Relaxed structures: La3FeAl2O9

In La3FeAl2O9, every Fe atom was replaced by Ti or Ru. Each began in the structure of La3FeAl2O9, and the atoms and the lattice relaxed within its symmetry.

La3RuAl2O9 (P4/mmm), unstable to distortion according to a learned potential, relaxed in PBEsol (VASP):
{"group": "P4/mmm", "cell": {"a": 3.831, "c": 11.442}, "sites": [["Al", "2g", 0, 0, 0.1619], ["La", "1c", 0.5, 0.5, 0], ["La", "2h", 0.5, 0.5, 0.3299], ["O", "1a", 0, 0, 0], ["O", "2e", 0, 0.5, 0.5], ["O", "2g", 0, 0, 0.3244], ["O", "4i", 0, 0.5, 0.1631], ["Ru", "1b", 0, 0, 0.5]]}
